Relaxed structures: Zr2N2O

In Zr2N2O, every Zr atom was replaced by Ti or Hf. Each began in the structure of Zr2N2O, and the atoms and the lattice relaxed within its symmetry.

Zr2N2O (I4/mmm), relaxed in OFR2 (VASP):
{"group": "I4/mmm", "cell": {"a": 4.0, "c": 11.034}, "sites": [["N", "4d", 0, 0.5, 0.25], ["O", "2b", 0, 0, 0.5], ["Zr", "4e", 0, 0, 0.3224]]}

Ti2N2O (I4/mmm), relaxed in OFR2 (VASP):
{"group": "I4/mmm", "cell": {"a": 3.764, "c": 9.907}, "sites": [["N", "4d", 0, 0.5, 0.25], ["O", "2b", 0, 0, 0.5], ["Ti", "4e", 0, 0, 0.3178]]}

Hf2N2O (I4/mmm), relaxed in OFR2 (VASP):
{"group": "I4/mmm", "cell": {"a": 3.972, "c": 10.809}, "sites": [["Hf", "4e", 0, 0, 0.321], ["N", "4d", 0, 0.5, 0.25], ["O", "2b", 0, 0, 0.5]]}

Ti2N2O (I4/mmm), held on the lattice of Zr2N2O, relaxed in OFR2 (VASP):
{"group": "I4/mmm", "cell": {"a": 4.0, "c": 11.034}, "sites": [["N", "4d", 0, 0.5, 0.25], ["O", "2b", 0, 0, 0.5], ["Ti", "4e", 0, 0, 0.323]]}
